Computed properties of BaTeSe2 (C2/c)

The starting structure is a calculated one from the Alexandria database (agm003612560).

Method
The geometry is from PBEsol (our DFT code, 420 eV cutoff) under symmetry constraints. Single-point runs followed with the hybrid HSE06 (VASP). Values from the machine-learned potential PET-OMat-S follow a separate relaxation.

Computing times, on virtual CPUs of a shared AMD EPYC server
Method | k-points | One run
PBEsol (our DFT code) | 5×5×4 | 54 s on 1 CPU
r2SCAN (our DFT code) | 5×5×4 | 40 s on 1 CPU
MGGAC (VASP) | 5×5×4 | not given
HSE12 (VASP) | 3×3×2 | not given
HSE06 (VASP) | 3×3×2 | not given
PET-OMat-S | n/a | under 1 s on 1 CPU
One run is the wall time to compute the 8-atom cell from scratch, at fixed geometry with those k-points, plus any analysis of its bands, orbitals and charges, which differs between methods. Semilocal runs correct the energies, forces and stresses of HSE12 (VASP) and HSE06 (VASP) for a coarse k-mesh, and a single run's time leaves them out.

Spin-orbit coupling is left out of the properties listed below, though the crystal holds Te. The HSE06 k-mesh is coarse, which can put its gap about 0.05 eV off.

Structure
The crystal is monoclinic (C2/c). Its primitive cell in JSON:
{"lattice_angstrom": [[0.2858, 4.7194, 3.4764], [0.2858, -4.7194, 3.4764], [7.0511, 0.0, -2.132]], "species": ["Se", "Se", "Se", "Se", "Te", "Te", "Ba", "Ba"], "fractional": [[0.3009, 0.1867, 0.5457], [0.6991, 0.8133, 0.4543], [0.8133, 0.6991, 0.9543], [0.1867, 0.3009, 0.0457], [0.2751, 0.7249, 0.25], [0.7249, 0.2751, 0.75], [0.7079, 0.2921, 0.25], [0.2921, 0.7079, 0.75]]}

Properties
Band gap (eV): PBEsol gives 0.11, HSE06 gives 0.92
Formation energy (eV/atom): PBEsol gives −1.032, PET-OMat-S gives −1.012
Volume per atom (Å³): PBEsol gives 29.64, PET-OMat-S gives 34.40
Bulk modulus (GPa): PBEsol gives 23, PET-OMat-S gives 18
Harmonic-mean electron mass (m_e): HSE06 gives 0.217

r2SCAN in our DFT code disagrees on the harmonic-mean electron mass, giving 0.325 m_e. The hybrid HSE12 in the program VASP disagrees on the band gap, giving 1.17 eV.

Stability
At 0 K, PBEsol finds no imaginary vibration at the zone centre.